Relaxed structures: Hf3Ge2

In Hf3Ge2, one Hf atom in 18 (4-fold site) was replaced by Zr or Nb. All runs used one cell of 30 atoms, in which the atoms and the lattice relaxed.

Hf3Ge2 (P4/mbm), relaxed in PBE (VASP):
{"group": "P4/mbm", "cell": {"a": 7.157, "c": 3.701}, "sites": [["Ge", "4g", 0.1311, 0.3689, 0], ["Hf", "2a", 0, 0, 0], ["Hf", "4h", 0.17, 0.67, 0.5]]}

Zr substituting for Hf (4-fold site) in Hf3Ge2 (P4/mbm), 1 in 18, relaxed in PBE (VASP):
{"group": "P4/m", "cell": {"a": 7.164, "c": 11.104}, "sites": [["Ge", "4j", 0.1312, 0.3701, 0], ["Ge", "8l", 0.1309, 0.3689, 0.3335], ["Hf", "1c", 0.5, 0.5, 0], ["Hf", "2g", 0, 0, 0.3353], ["Hf", "2h", 0.5, 0.5, 0.3331], ["Hf", "4k", 0.1704, 0.6698, 0.5], ["Hf", "8l", 0.1704, 0.6702, 0.1669], ["Zr", "1a", 0, 0, 0]]}

Nb substituting for Hf (4-fold site) in Hf3Ge2 (P4/mbm), 1 in 18, relaxed in PBE (VASP):
{"group": "P4/m", "cell": {"a": 7.125, "c": 11.128}, "sites": [["Ge", "4j", 0.1303, 0.3681, 0], ["Ge", "8l", 0.131, 0.3696, 0.3332], ["Hf", "1c", 0.5, 0.5, 0], ["Hf", "2g", 0, 0, 0.3368], ["Hf", "2h", 0.5, 0.5, 0.3328], ["Hf", "4k", 0.1707, 0.6696, 0.5], ["Hf", "8l", 0.1683, 0.673, 0.1661], ["Nb", "1a", 0, 0, 0]]}
